Relaxed structures: MgO

Hydrostatic pressure was applied to MgO. The atoms and the lattice relaxed at each pressure.

MgO (Pm-3m), unstable to distortion according to a learned potential, relaxed in HSE06 (our DFT code):
{"group": "Pm-3m", "cell": {"a": 2.619}, "sites": [["Mg", "1a", 0, 0, 0], ["O", "1b", 0.5, 0.5, 0.5]]}

MgO (Pm-3m), unstable to distortion according to a learned potential, relaxed in PBEsol (our DFT code):
{"group": "Pm-3m", "cell": {"a": 2.633}, "sites": [["Mg", "1a", 0, 0, 0], ["O", "1b", 0.5, 0.5, 0.5]]}

MgO (Pm-3m), unstable to distortion according to a learned potential, relaxed in WC (Quantum ESPRESSO):
{"group": "Pm-3m", "cell": {"a": 2.639}, "sites": [["Mg", "1a", 0, 0, 0], ["O", "1b", 0.5, 0.5, 0.5]]}

MgO (Pm-3m), unstable to distortion according to a learned potential, relaxed in TPSS (VASP):
{"group": "Pm-3m", "cell": {"a": 2.644}, "sites": [["Mg", "1a", 0, 0, 0], ["O", "1b", 0.5, 0.5, 0.5]]}

MgO (Pm-3m), unstable to distortion according to a learned potential, relaxed in optB88-vdW (CP2K):
{"group": "Pm-3m", "cell": {"a": 2.668}, "sites": [["Mg", "1a", 0, 0, 0], ["O", "1b", 0.5, 0.5, 0.5]]}

MgO (Pm-3m), at 4 GPa, relaxed in HSE06 (our DFT code):
{"group": "Pm-3m", "cell": {"a": 2.598}, "sites": [["Mg", "1a", 0, 0, 0], ["O", "1b", 0.5, 0.5, 0.5]]}

MgO (Pm-3m), at 4 GPa, relaxed in PBEsol (our DFT code):
{"group": "Pm-3m", "cell": {"a": 2.611}, "sites": [["Mg", "1a", 0, 0, 0], ["O", "1b", 0.5, 0.5, 0.5]]}

MgO (Pm-3m), at 4 GPa, relaxed in r2SCAN (our DFT code):
{"group": "Pm-3m", "cell": {"a": 2.602}, "sites": [["Mg", "1a", 0, 0, 0], ["O", "1b", 0.5, 0.5, 0.5]]}

MgO (Pm-3m), at 4 GPa, relaxed in WC (Quantum ESPRESSO):
{"group": "Pm-3m", "cell": {"a": 2.616}, "sites": [["Mg", "1a", 0, 0, 0], ["O", "1b", 0.5, 0.5, 0.5]]}

MgO (Pm-3m), at 4 GPa, relaxed in TPSS (VASP):
{"group": "Pm-3m", "cell": {"a": 2.621}, "sites": [["Mg", "1a", 0, 0, 0], ["O", "1b", 0.5, 0.5, 0.5]]}

MgO (Pm-3m), at 4 GPa, relaxed in optB88-vdW (CP2K):
{"group": "Pm-3m", "cell": {"a": 2.644}, "sites": [["Mg", "1a", 0, 0, 0], ["O", "1b", 0.5, 0.5, 0.5]]}

MgO (Pm-3m), at 8 GPa, relaxed in HSE06 (our DFT code):
{"group": "Pm-3m", "cell": {"a": 2.58}, "sites": [["Mg", "1a", 0, 0, 0], ["O", "1b", 0.5, 0.5, 0.5]]}

MgO (Pm-3m), at 8 GPa, relaxed in PBEsol (our DFT code):
{"group": "Pm-3m", "cell": {"a": 2.591}, "sites": [["Mg", "1a", 0, 0, 0], ["O", "1b", 0.5, 0.5, 0.5]]}

MgO (Pm-3m), at 8 GPa, relaxed in r2SCAN (our DFT code):
{"group": "Pm-3m", "cell": {"a": 2.583}, "sites": [["Mg", "1a", 0, 0, 0], ["O", "1b", 0.5, 0.5, 0.5]]}

MgO (Pm-3m), at 8 GPa, relaxed in WC (Quantum ESPRESSO):
{"group": "Pm-3m", "cell": {"a": 2.596}, "sites": [["Mg", "1a", 0, 0, 0], ["O", "1b", 0.5, 0.5, 0.5]]}

MgO (Pm-3m), at 8 GPa, relaxed in TPSS (VASP):
{"group": "Pm-3m", "cell": {"a": 2.601}, "sites": [["Mg", "1a", 0, 0, 0], ["O", "1b", 0.5, 0.5, 0.5]]}

MgO (Pm-3m), at 8 GPa, relaxed in optB88-vdW (CP2K):
{"group": "Pm-3m", "cell": {"a": 2.623}, "sites": [["Mg", "1a", 0, 0, 0], ["O", "1b", 0.5, 0.5, 0.5]]}

MgO (Pm-3m), at 12 GPa, relaxed in HSE06 (our DFT code):
{"group": "Pm-3m", "cell": {"a": 2.562}, "sites": [["Mg", "1a", 0, 0, 0], ["O", "1b", 0.5, 0.5, 0.5]]}

MgO (Pm-3m), at 12 GPa, relaxed in PBEsol (our DFT code):
{"group": "Pm-3m", "cell": {"a": 2.572}, "sites": [["Mg", "1a", 0, 0, 0], ["O", "1b", 0.5, 0.5, 0.5]]}

MgO (Pm-3m), at 12 GPa, relaxed in r2SCAN (our DFT code):
{"group": "Pm-3m", "cell": {"a": 2.566}, "sites": [["Mg", "1a", 0, 0, 0], ["O", "1b", 0.5, 0.5, 0.5]]}

MgO (Pm-3m), at 12 GPa, relaxed in WC (Quantum ESPRESSO):
{"group": "Pm-3m", "cell": {"a": 2.577}, "sites": [["Mg", "1a", 0, 0, 0], ["O", "1b", 0.5, 0.5, 0.5]]}

MgO (Pm-3m), at 12 GPa, relaxed in TPSS (VASP):
{"group": "Pm-3m", "cell": {"a": 2.582}, "sites": [["Mg", "1a", 0, 0, 0], ["O", "1b", 0.5, 0.5, 0.5]]}

MgO (Pm-3m), at 12 GPa, relaxed in optB88-vdW (CP2K):
{"group": "Pm-3m", "cell": {"a": 2.603}, "sites": [["Mg", "1a", 0, 0, 0], ["O", "1b", 0.5, 0.5, 0.5]]}

MgO (Pm-3m), at 16 GPa, relaxed in HSE06 (our DFT code):
{"group": "Pm-3m", "cell": {"a": 2.546}, "sites": [["Mg", "1a", 0, 0, 0], ["O", "1b", 0.5, 0.5, 0.5]]}

MgO (Pm-3m), at 16 GPa, relaxed in PBEsol (our DFT code):
{"group": "Pm-3m", "cell": {"a": 2.555}, "sites": [["Mg", "1a", 0, 0, 0], ["O", "1b", 0.5, 0.5, 0.5]]}

MgO (Pm-3m), at 16 GPa, relaxed in r2SCAN (our DFT code):
{"group": "Pm-3m", "cell": {"a": 2.55}, "sites": [["Mg", "1a", 0, 0, 0], ["O", "1b", 0.5, 0.5, 0.5]]}

MgO (Pm-3m), at 16 GPa, relaxed in WC (Quantum ESPRESSO):
{"group": "Pm-3m", "cell": {"a": 2.56}, "sites": [["Mg", "1a", 0, 0, 0], ["O", "1b", 0.5, 0.5, 0.5]]}

MgO (Pm-3m), at 16 GPa, relaxed in TPSS (VASP):
{"group": "Pm-3m", "cell": {"a": 2.565}, "sites": [["Mg", "1a", 0, 0, 0], ["O", "1b", 0.5, 0.5, 0.5]]}

MgO (Pm-3m), at 16 GPa, relaxed in optB88-vdW (CP2K):
{"group": "Pm-3m", "cell": {"a": 2.585}, "sites": [["Mg", "1a", 0, 0, 0], ["O", "1b", 0.5, 0.5, 0.5]]}
